Computed properties of Sn5S2Te3 (I4/mmm)

Sn5S2Te3 was built from Pb5S2Se3 (I4/mmm; itself made from PbSe by substitution) by replacing Se by Te, then replacing Pb by Sn.

We optimised the atoms and lattice with plane-wave PBEsol in VASP, keeping the symmetry. For comparison we relaxed it with the machine-learned potential PET-MAD-S 1.6.

Computing times, on virtual CPUs of a shared server
Method | k-points | One run
PBEsol (VASP) | 5×5×5 | 3.1 min on 2 CPUs
HSEsol (VASP) | 3×3×3 | 11 min on 2 CPUs
PET-MAD-S 1.6 | n/a | under 1 s on 1 CPU
One run is the wall time to compute the 10-atom cell from scratch, at fixed geometry with those k-points, plus any analysis of its bands, orbitals and charges, which differs between methods.

A machine-learned potential finds that this structure, once disturbed, distorts and gains at least 32 meV per atom. The formation energy's elemental references include the S8 molecule.

Property | PBEsol | PET-MAD-S 1.6
Formation energy (eV/atom) | −0.307 | −0.295
Volume per atom (Å³) | 28.27 | 29.60

It has no band gap in PBEsol.

At 0 K, PET-MAD-S 1.6 finds it unstable, with imaginary vibration at the zone centre (down to 120i cm⁻¹).

The crystal is tetragonal (I4/mmm). Its primitive cell in JSON:
{"lattice_angstrom": [[0.0002, 4.3257, 0.0], [-4.3257, -0.0002, 0.0], [-2.1629, -2.1629, 15.1087]], "species": ["S", "S", "Te", "Te", "Te", "Sn", "Sn", "Sn", "Sn", "Sn"], "fractional": [[0.702, 0.298, 0.404], [0.298, 0.702, 0.596], [0.1026, 0.8974, 0.2052], [0.5, 0.5, 0.0], [0.8974, 0.1026, 0.7948], [0.7937, 0.2063, 0.5874], [0.2063, 0.7937, 0.4126], [0.6071, 0.3929, 0.2143], [0.0, 0.0, 0.0], [0.3929, 0.6071, 0.7857]]}